Relaxed structures: FePd8Cu2

Biaxial strain was applied to FePd8Cu2 in the (001) plane. Positive strain is tensile. Indices refer to the conventional cell of the ordered crystal (C2/m). The atoms and the rest of the lattice relaxed, so that the only stress is the imposed one.

FePd8Cu2 (C2/m), -2% biaxial strain in the (001) plane, spin-polarized, relaxed in PBEsol:
{"group": "C2/m", "cell": {"a": 13.351, "b": 3.769, "c": 6.191, "beta": 106.49}, "sites": [["Cu", "4i", 0.2269, 0.5, 0.6351], ["Fe", "2a", 0, 0, 0], ["Pd", "4i", 0.0459, 0.5, 0.7303], ["Pd", "4i", 0.0955, 0, 0.455], ["Pd", "4i", 0.1377, 0.5, 0.1858], ["Pd", "4i", 0.1808, 0, 0.9126]]}

FePd8Cu2 (C2/m), -2% biaxial strain in the (001) plane, spin-polarized, relaxed in r2SCAN:
{"group": "C2/m", "cell": {"a": 13.429, "b": 3.82, "c": 6.233, "beta": 106.66}, "sites": [["Cu", "4i", 0.2267, 0.5, 0.6356], ["Fe", "2a", 0, 0, 0], ["Pd", "4i", 0.0459, 0.5, 0.7299], ["Pd", "4i", 0.0963, 0, 0.4551], ["Pd", "4i", 0.1383, 0.5, 0.187], ["Pd", "4i", 0.1804, 0, 0.914]]}

FePd8Cu2 (C2/m), -1% biaxial strain in the (001) plane, spin-polarized, relaxed in PBEsol:
{"group": "C2/m", "cell": {"a": 13.487, "b": 3.808, "c": 6.121, "beta": 106.49}, "sites": [["Cu", "4i", 0.2269, 0.5, 0.6351], ["Fe", "2a", 0, 0, 0], ["Pd", "4i", 0.0459, 0.5, 0.731], ["Pd", "4i", 0.0951, 0, 0.4539], ["Pd", "4i", 0.138, 0.5, 0.1868], ["Pd", "4i", 0.1808, 0, 0.9131]]}

FePd8Cu2 (C2/m), -1% biaxial strain in the (001) plane, spin-polarized, relaxed in r2SCAN:
{"group": "C2/m", "cell": {"a": 13.565, "b": 3.859, "c": 6.156, "beta": 106.53}, "sites": [["Cu", "4i", 0.2265, 0.5, 0.6357], ["Fe", "2a", 0, 0, 0], ["Pd", "4i", 0.0457, 0.5, 0.7309], ["Pd", "4i", 0.0957, 0, 0.4537], ["Pd", "4i", 0.1388, 0.5, 0.1882], ["Pd", "4i", 0.1803, 0, 0.9145]]}

FePd8Cu2 (C2/m), +1% biaxial strain in the (001) plane, spin-polarized, relaxed in PBEsol:
{"group": "C2/m", "cell": {"a": 13.76, "b": 3.885, "c": 5.987, "beta": 106.1}, "sites": [["Cu", "4i", 0.2268, 0.5, 0.6357], ["Fe", "2a", 0, 0, 0], ["Pd", "4i", 0.0456, 0.5, 0.7322], ["Pd", "4i", 0.0942, 0, 0.4519], ["Pd", "4i", 0.1387, 0.5, 0.1887], ["Pd", "4i", 0.1808, 0, 0.9136]]}

FePd8Cu2 (C2/m), +1% biaxial strain in the (001) plane, spin-polarized, relaxed in r2SCAN:
{"group": "C2/m", "cell": {"a": 13.839, "b": 3.937, "c": 6.016, "beta": 106.07}, "sites": [["Cu", "4i", 0.2264, 0.5, 0.6364], ["Fe", "2a", 0, 0, 0], ["Pd", "4i", 0.0454, 0.5, 0.7327], ["Pd", "4i", 0.0946, 0, 0.4511], ["Pd", "4i", 0.1398, 0.5, 0.1906], ["Pd", "4i", 0.1802, 0, 0.915]]}

FePd8Cu2 (C2/m), +2% biaxial strain in the (001) plane, spin-polarized, relaxed in PBEsol:
{"group": "C2/m", "cell": {"a": 13.897, "b": 3.923, "c": 5.917, "beta": 105.67}, "sites": [["Cu", "4i", 0.2268, 0.5, 0.6361], ["Fe", "2a", 0, 0, 0], ["Pd", "4i", 0.0454, 0.5, 0.7328], ["Pd", "4i", 0.0937, 0, 0.451], ["Pd", "4i", 0.1391, 0.5, 0.1896], ["Pd", "4i", 0.1808, 0, 0.9137]]}

FePd8Cu2 (C2/m), +2% biaxial strain in the (001) plane, spin-polarized, relaxed in r2SCAN:
{"group": "C2/m", "cell": {"a": 13.977, "b": 3.976, "c": 5.947, "beta": 105.67}, "sites": [["Cu", "4i", 0.2264, 0.5, 0.6372], ["Fe", "2a", 0, 0, 0], ["Pd", "4i", 0.0452, 0.5, 0.7338], ["Pd", "4i", 0.0941, 0, 0.4497], ["Pd", "4i", 0.1404, 0.5, 0.1919], ["Pd", "4i", 0.1801, 0, 0.915]]}

FePd8Cu2 (C2/m), +2% biaxial strain in the (001) plane, other dimensions held, spin-polarized, relaxed in PBEsol:
{"group": "C2/m", "cell": {"a": 13.896, "b": 3.923, "c": 6.063, "beta": 106.67}, "sites": [["Cu", "4i", 0.2266, 0.5, 0.6362], ["Fe", "2a", 0, 0, 0], ["Pd", "4i", 0.0454, 0.5, 0.7321], ["Pd", "4i", 0.0942, 0, 0.4516], ["Pd", "4i", 0.1386, 0.5, 0.1885], ["Pd", "4i", 0.1806, 0, 0.914]]}

FePd8Cu2 (C2/m), +2% biaxial strain in the (001) plane, other dimensions held, spin-polarized, relaxed in r2SCAN:
{"group": "C2/m", "cell": {"a": 13.976, "b": 3.976, "c": 6.094, "beta": 106.64}, "sites": [["Cu", "4i", 0.2262, 0.5, 0.637], ["Fe", "2a", 0, 0, 0], ["Pd", "4i", 0.0452, 0.5, 0.7327], ["Pd", "4i", 0.0948, 0, 0.4505], ["Pd", "4i", 0.1398, 0.5, 0.1904], ["Pd", "4i", 0.1799, 0, 0.9155]]}
